Relaxed structures: AgBiSSe

In AgBiSSe, every Bi atom was replaced by As or Sb. Each began in the structure of AgBiSSe, and the atoms and the lattice relaxed within its symmetry.

AgBiSSe (P21/m), unstable to distortion according to a learned potential, relaxed in PBEsol (GPAW):
{"group": "P2_1/m", "cell": {"a": 6.724, "b": 4.06, "c": 7.026, "beta": 110.39}, "sites": [["Ag", "2e", 0.4906, 0.25, 0.7282], ["Bi", "2e", 0.0004, 0.25, 0.2532], ["S", "2e", 0.2613, 0.75, 0.5033], ["Se", "2e", 0.2745, 0.25, 0.0085]]}

AgAsSSe (P21/m), unstable to distortion according to a learned potential, relaxed in PBEsol (GPAW):
{"group": "P2_1/m", "cell": {"a": 6.518, "b": 3.797, "c": 6.618, "beta": 109.07}, "sites": [["Ag", "2e", 0.2815, 0.25, 0.5079], ["As", "2e", 0.251, 0.75, 0.9951], ["S", "2e", 0.4935, 0.25, 0.2282], ["Se", "2e", 0.0029, 0.25, 0.7496]]}
